Relaxed structures: SrCu3Ge4O12

Biaxial strain was applied to SrCu3Ge4O12 in the (001) plane. Positive strain is tensile. The atoms and the rest of the lattice relaxed, so that the only stress is the imposed one.

SrCu3Ge4O12 (Im-3), spin-polarized, relaxed in PBEsol (GPAW):
{"group": "Im-3", "cell": {"a": 7.291}, "sites": [["Cu", "6b", 0, 0, 0.5], ["Ge", "8c", 0.25, 0.25, 0.25], ["O", "24g", 0, 0.3037, 0.1856], ["Sr", "2a", 0, 0, 0]]}

SrCu3Ge4O12 (Im-3), spin-polarized, relaxed in HSE06 (VASP):
{"group": "Im-3", "cell": {"a": 7.256}, "sites": [["Cu", "6b", 0, 0, 0.5], ["Ge", "8c", 0.25, 0.25, 0.25], ["O", "24g", 0, 0.3031, 0.1877], ["Sr", "2a", 0, 0, 0]]}

SrCu3Ge4O12 (Im-3), -1% biaxial strain in the (001) plane, spin-polarized, relaxed in r2SCAN (VASP):
{"group": "Immm", "cell": {"a": 7.2, "b": 7.2, "c": 7.321}, "sites": [["Cu", "2b", 0, 0.5, 0.5], ["Cu", "2c", 0, 0, 0.5], ["Cu", "2d", 0, 0.5, 0], ["Ge", "8k", 0.25, 0.25, 0.25], ["O", "8l", 0, 0.304, 0.1867], ["O", "8m", 0.1864, 0, 0.3031], ["O", "8n", 0.1965, 0.3118, 0.5], ["Sr", "2a", 0, 0, 0]]}

SrCu3Ge4O12 (Im-3), -1% biaxial strain in the (001) plane, spin-polarized, relaxed in PBEsol (GPAW):
{"group": "Immm", "cell": {"a": 7.218, "b": 7.218, "c": 7.34}, "sites": [["Cu", "2b", 0, 0.5, 0.5], ["Cu", "2c", 0, 0, 0.5], ["Cu", "2d", 0, 0.5, 0], ["Ge", "8k", 0.25, 0.25, 0.25], ["O", "8l", 0, 0.3042, 0.1853], ["O", "8m", 0.1849, 0, 0.3033], ["O", "8n", 0.1964, 0.3131, 0.5], ["Sr", "2a", 0, 0, 0]]}

SrCu3Ge4O12 (Im-3), -1% biaxial strain in the (001) plane, spin-polarized, relaxed in HSE06 (VASP):
{"group": "Immm", "cell": {"a": 7.183, "b": 7.183, "c": 7.305}, "sites": [["Cu", "2b", 0, 0.5, 0.5], ["Cu", "2c", 0, 0, 0.5], ["Cu", "2d", 0, 0.5, 0], ["Ge", "8k", 0.25, 0.25, 0.25], ["O", "8l", 0, 0.3036, 0.1874], ["O", "8m", 0.1872, 0, 0.3028], ["O", "8n", 0.1969, 0.3111, 0.5], ["Sr", "2a", 0, 0, 0]]}

SrCu3Ge4O12 (Im-3), +1% biaxial strain in the (001) plane, spin-polarized, relaxed in r2SCAN (VASP):
{"group": "Immm", "cell": {"a": 7.228, "b": 7.345, "c": 7.345}, "sites": [["Cu", "2b", 0, 0.5, 0.5], ["Cu", "2c", 0, 0, 0.5], ["Cu", "2d", 0, 0.5, 0], ["Ge", "8k", 0.25, 0.25, 0.25], ["O", "8l", 0, 0.3034, 0.1859], ["O", "8m", 0.1873, 0, 0.3031], ["O", "8n", 0.1962, 0.3126, 0.5], ["Sr", "2a", 0, 0, 0]]}

SrCu3Ge4O12 (Im-3), +1% biaxial strain in the (001) plane, spin-polarized, relaxed in PBEsol (GPAW):
{"group": "Immm", "cell": {"a": 7.246, "b": 7.364, "c": 7.364}, "sites": [["Cu", "2b", 0, 0.5, 0.5], ["Cu", "2c", 0, 0, 0.5], ["Cu", "2d", 0, 0.5, 0], ["Ge", "8k", 0.25, 0.25, 0.25], ["O", "8l", 0, 0.3038, 0.1843], ["O", "8m", 0.1859, 0, 0.3033], ["O", "8n", 0.196, 0.3139, 0.5], ["Sr", "2a", 0, 0, 0]]}

SrCu3Ge4O12 (Im-3), +1% biaxial strain in the (001) plane, spin-polarized, relaxed in HSE06 (VASP):
{"group": "Immm", "cell": {"a": 7.21, "b": 7.328, "c": 7.328}, "sites": [["Cu", "2b", 0, 0.5, 0.5], ["Cu", "2c", 0, 0, 0.5], ["Cu", "2d", 0, 0.5, 0], ["Ge", "8k", 0.25, 0.25, 0.25], ["O", "8l", 0, 0.303, 0.1867], ["O", "8m", 0.1881, 0, 0.3028], ["O", "8n", 0.1966, 0.3119, 0.5], ["Sr", "2a", 0, 0, 0]]}

SrCu3Ge4O12 (Im-3), +2% biaxial strain in the (001) plane, spin-polarized, relaxed in r2SCAN (VASP):
{"group": "Immm", "cell": {"a": 7.186, "b": 7.418, "c": 7.418}, "sites": [["Cu", "2b", 0, 0.5, 0.5], ["Cu", "2c", 0, 0, 0.5], ["Cu", "2d", 0, 0.5, 0], ["Ge", "8k", 0.25, 0.25, 0.25], ["O", "8l", 0, 0.3033, 0.1849], ["O", "8m", 0.1876, 0, 0.3029], ["O", "8n", 0.1959, 0.3123, 0.5], ["Sr", "2a", 0, 0, 0]]}

SrCu3Ge4O12 (Im-3), +2% biaxial strain in the (001) plane, spin-polarized, relaxed in PBEsol (GPAW):
{"group": "Immm", "cell": {"a": 7.203, "b": 7.437, "c": 7.437}, "sites": [["Cu", "2b", 0, 0.5, 0.5], ["Cu", "2c", 0, 0, 0.5], ["Cu", "2d", 0, 0.5, 0], ["Ge", "8k", 0.25, 0.25, 0.25], ["O", "8l", 0, 0.3038, 0.1832], ["O", "8m", 0.1862, 0, 0.303], ["O", "8n", 0.1958, 0.3136, 0.5], ["Sr", "2a", 0, 0, 0]]}

SrCu3Ge4O12 (Im-3), +2% biaxial strain in the (001) plane, other dimensions held, spin-polarized, relaxed in r2SCAN (VASP):
{"group": "Immm", "cell": {"a": 7.272, "b": 7.418, "c": 7.418}, "sites": [["Cu", "2b", 0, 0.5, 0.5], ["Cu", "2c", 0, 0, 0.5], ["Cu", "2d", 0, 0.5, 0], ["Ge", "8k", 0.25, 0.25, 0.25], ["O", "8l", 0, 0.3033, 0.1855], ["O", "8m", 0.1871, 0, 0.3031], ["O", "8n", 0.1962, 0.3129, 0.5], ["Sr", "2a", 0, 0, 0]]}

SrCu3Ge4O12 (Im-3), +2% biaxial strain in the (001) plane, other dimensions held, spin-polarized, relaxed in PBEsol (GPAW):
{"group": "Immm", "cell": {"a": 7.291, "b": 7.437, "c": 7.437}, "sites": [["Cu", "2b", 0, 0.5, 0.5], ["Cu", "2c", 0, 0, 0.5], ["Cu", "2d", 0, 0.5, 0], ["Ge", "8k", 0.25, 0.25, 0.25], ["O", "8l", 0, 0.3037, 0.1839], ["O", "8m", 0.1857, 0, 0.3032], ["O", "8n", 0.196, 0.3142, 0.5], ["Sr", "2a", 0, 0, 0]]}

SrCu3Ge4O12 (Im-3), +2% biaxial strain in the (001) plane, other dimensions held, spin-polarized, relaxed in HSE06 (VASP):
{"group": "Immm", "cell": {"a": 7.256, "b": 7.401, "c": 7.401}, "sites": [["Cu", "2b", 0, 0.5, 0.5], ["Cu", "2c", 0, 0, 0.5], ["Cu", "2d", 0, 0.5, 0], ["Ge", "8k", 0.25, 0.25, 0.25], ["O", "8l", 0, 0.3029, 0.1864], ["O", "8m", 0.188, 0, 0.3028], ["O", "8n", 0.1967, 0.3121, 0.5], ["Sr", "2a", 0, 0, 0]]}
